Monoclinic Al2B4N5P from first principles

The starting structure is that of BN (P-6m2), with 1/6 of the N replaced by P and 1/3 of the B replaced by Al in one ordered arrangement.

How was it computed?
The geometry is from rev-vdW-DF2 (VASP, 520 eV cutoff) under symmetry constraints.

Computing times, on virtual CPUs of a shared server
Method | k-points | One run
rev-vdW-DF2 (VASP) | 9×9×9 | 3.2 min on 4 CPUs
One run is the wall time to compute the 12-atom cell from scratch, at fixed geometry with those k-points, plus any analysis of its bands, orbitals and charges, which differs between methods.

The formation energy's elemental references include orthorhombic P.

Where are the atoms?
Monoclinic, Cm (No. 8), with a = 14.192 Å, b = 2.819 Å, c = 9.326 Å, β = 131.0°
B 2a (0.7415, 0, 0.614), 2a (0.3171, 0, 0.914), 2a (0.0536, 0, 0.517), 2a (0.3404, 0, 0.506)
N 2a (0.8342, 0, 0.848), 2a (0.2718, 0, 0.565), 2a (0.2871, 0, 0.026), 2a (0.6050, 0, 0.537), 2a (0.5883, 0, 0.009)
Al 2a (0.9970, 0, 0.937), 2a (0.7430, 0, 0.089)
P 2a (0.8876, 0, 0.440)

Al has 3 N at 1.72 to 1.87 Å.

What does the calculation predict?
Property | rev-vdW-DF2
Band gap (eV) | 1.00
Formation energy (eV/atom) | −0.741
Volume per atom (Å³) | 11.73
Harmonic-mean electron mass (m_e) | 0.793

In rev-vdW-DF2 the gap is indirect; the valence edge is mainly B p and P p; the conduction edge is mainly B p.